Relaxed structures: In3Al5N8

A uniaxial stress strained In3Al5N8 along [0001]. Positive strain is tensile. Indices refer to the conventional cell of the ordered crystal (P3m1). The atoms and the rest of the lattice relaxed, so that the only stress is the imposed one.

In3Al5N8 (P3m1), relaxed in PBEsol (VASP):
{"group": "P3m1", "cell": {"a": 3.26, "c": 21.334}, "sites": [["Al", "1a", 0, 0, 0.6293], ["Al", "1a", 0, 0, 0.8585], ["Al", "1c", "2/3", "1/3", 0.2573], ["Al", "1c", "2/3", "1/3", 0.5146], ["Al", "1c", "2/3", "1/3", 0.744], ["In", "1a", 0, 0, 0.1294], ["In", "1a", 0, 0, 0.3865], ["In", "1c", "2/3", "1/3", 0.9874], ["N", "1a", 0, 0, 0.2319], ["N", "1a", 0, 0, 0.489], ["N", "1a", 0, 0, 0.7177], ["N", "1a", 0, 0, 0.9462], ["N", "1c", "2/3", "1/3", 0.0877], ["N", "1c", "2/3", "1/3", 0.3451], ["N", "1c", "2/3", "1/3", 0.6031], ["N", "1c", "2/3", "1/3", 0.8323]]}

In3Al5N8 (P3m1), +1.5% uniaxial strain along [0001], relaxed in PBEsol (VASP):
{"group": "P3m1", "cell": {"a": 3.248, "c": 21.654}, "sites": [["Al", "1a", 0, 0, 0.6296], ["Al", "1a", 0, 0, 0.859], ["Al", "1c", "2/3", "1/3", 0.2576], ["Al", "1c", "2/3", "1/3", 0.5148], ["Al", "1c", "2/3", "1/3", 0.7444], ["In", "1a", 0, 0, 0.1298], ["In", "1a", 0, 0, 0.3869], ["In", "1c", "2/3", "1/3", 0.988], ["N", "1a", 0, 0, 0.2315], ["N", "1a", 0, 0, 0.4885], ["N", "1a", 0, 0, 0.7173], ["N", "1a", 0, 0, 0.9459], ["N", "1c", "2/3", "1/3", 0.0874], ["N", "1c", "2/3", "1/3", 0.3446], ["N", "1c", "2/3", "1/3", 0.6026], ["N", "1c", "2/3", "1/3", 0.8321]]}

In3Al5N8 (P3m1), +3% uniaxial strain along [0001], relaxed in PBEsol (VASP):
{"group": "P3m1", "cell": {"a": 3.237, "c": 21.974}, "sites": [["Al", "1a", 0, 0, 0.6299], ["Al", "1a", 0, 0, 0.8595], ["Al", "1c", "2/3", "1/3", 0.2579], ["Al", "1c", "2/3", "1/3", 0.515], ["Al", "1c", "2/3", "1/3", 0.7448], ["In", "1a", 0, 0, 0.1301], ["In", "1a", 0, 0, 0.3871], ["In", "1c", "2/3", "1/3", 0.9884], ["N", "1a", 0, 0, 0.2312], ["N", "1a", 0, 0, 0.4881], ["N", "1a", 0, 0, 0.717], ["N", "1a", 0, 0, 0.9457], ["N", "1c", "2/3", "1/3", 0.0871], ["N", "1c", "2/3", "1/3", 0.3442], ["N", "1c", "2/3", "1/3", 0.6022], ["N", "1c", "2/3", "1/3", 0.8318]]}

In3Al5N8 (P3m1), +4.5% uniaxial strain along [0001], relaxed in PBEsol (VASP):
{"group": "P3m1", "cell": {"a": 3.228, "c": 22.294}, "sites": [["Al", "1a", 0, 0, 0.6302], ["Al", "1a", 0, 0, 0.8598], ["Al", "1c", "2/3", "1/3", 0.2582], ["Al", "1c", "2/3", "1/3", 0.5152], ["Al", "1c", "2/3", "1/3", 0.745], ["In", "1a", 0, 0, 0.1304], ["In", "1a", 0, 0, 0.3874], ["In", "1c", "2/3", "1/3", 0.9887], ["N", "1a", 0, 0, 0.2311], ["N", "1a", 0, 0, 0.4879], ["N", "1a", 0, 0, 0.7167], ["N", "1a", 0, 0, 0.9454], ["N", "1c", "2/3", "1/3", 0.0868], ["N", "1c", "2/3", "1/3", 0.3439], ["N", "1c", "2/3", "1/3", 0.6019], ["N", "1c", "2/3", "1/3", 0.8316]]}

In3Al5N8 (P3m1), +4.5% uniaxial strain along [0001], other dimensions held, relaxed in PBEsol (VASP):
{"group": "P3m1", "cell": {"a": 3.26, "c": 22.294}, "sites": [["Al", "1a", 0, 0, 0.6301], ["Al", "1a", 0, 0, 0.8598], ["Al", "1c", "2/3", "1/3", 0.2581], ["Al", "1c", "2/3", "1/3", 0.5151], ["Al", "1c", "2/3", "1/3", 0.745], ["In", "1a", 0, 0, 0.1299], ["In", "1a", 0, 0, 0.3869], ["In", "1c", "2/3", "1/3", 0.9883], ["N", "1a", 0, 0, 0.2312], ["N", "1a", 0, 0, 0.488], ["N", "1a", 0, 0, 0.7169], ["N", "1a", 0, 0, 0.9457], ["N", "1c", "2/3", "1/3", 0.087], ["N", "1c", "2/3", "1/3", 0.3442], ["N", "1c", "2/3", "1/3", 0.6021], ["N", "1c", "2/3", "1/3", 0.8318]]}
